Computed properties of Lu4Zr3TiO14 (R-3m)

Lu4Zr3TiO14 was built from Lu2Ti2O7 (Fd-3m) by replacing 75% of the Ti by Zr in an ordered pattern.

How was it computed?
VASP relaxed the cell in r2SCAN, with PBE PAW potentials (O, Ti_sv, Zr_sv, Lu), a 520 eV cutoff, Gaussian smearing of 0.02 eV. That geometry also served for the hybrid HSE06 (VASP). A copy was also relaxed with PBEsol (GPAW).

Computing times, on virtual CPUs of a shared Intel Xeon server
Method | k-points | One run
r2SCAN (VASP) | 4×4×4 | not given
PBEsol (GPAW) | 4×4×4 | 6.3 min on 8 CPUs
OFR2 (VASP) | 4×4×4 | not given
HSE06 (VASP) | 2×2×2 | not given
One run is the wall time to compute the 22-atom cell from scratch, at fixed geometry with those k-points, plus any analysis of its bands, orbitals and charges, which differs between methods.

A machine-learned potential finds that this structure, once disturbed, distorts and gains at least 52 meV per atom. Optical values are for the mean permittivity over polarisations, from direct transitions, broadened by 0.1 eV or more, and lack excitons, local fields and phonons. They have a k-mesh of their own (6×6×6), which can leave them a few per cent off. For HSE06 they come from the transitions of r2SCAN, all moved by the difference between the direct gaps, which can jump by a few tenths of an eV where that gap changes its k-point or its bands. The onset of absorption is not the band gap. In tests on known crystals, it was typically 23% too low in PBEsol and 8% too low in r2SCAN, but 9% too high with the hybrid HSE06.

Where are the atoms?
data_Lu4Zr3TiO14
_symmetry_space_group_name_H-M 'R-3m'
_symmetry_Int_Tables_number 166
_cell_length_a 7.292
_cell_length_b 7.292
_cell_length_c 17.895
_cell_angle_alpha 90
_cell_angle_beta 90
_cell_angle_gamma 120
loop_
_atom_site_label
_atom_site_fract_x
_atom_site_fract_y
_atom_site_fract_z
O1 0 0 0.1267
O2 0.3746 0.1873 0.0343
O3 0.0623 0.5311 0.1134
Zr1 0 0.5 0
Ti1 0 0 0.5
Lu1 0 0.5 0.5
Lu2 0 0 0

What is known of its stability?
At 0 K, the machine-learned potential MACE-MPA-0 finds it unstable, with imaginary vibration at the zone centre (down to 102i cm⁻¹).

What does the calculation predict?
Property | Method and value
Band gap (eV) | r2SCAN gives 2.91, HSE06 gives 4.02, PBEsol gives 2.32
Formation energy (eV/atom) | r2SCAN gives −3.730, PBEsol gives −3.446
Volume per atom (Å³) | r2SCAN gives 12.49, PBEsol gives 12.26
Onset of strong absorption (10 per μm), in eV | r2SCAN gives 3.99, HSE06 gives 5.02, PBEsol gives 3.54

In r2SCAN the gap is nearly direct; the valence edge is mainly O p; the conduction edge is mainly Zr d and Ti d.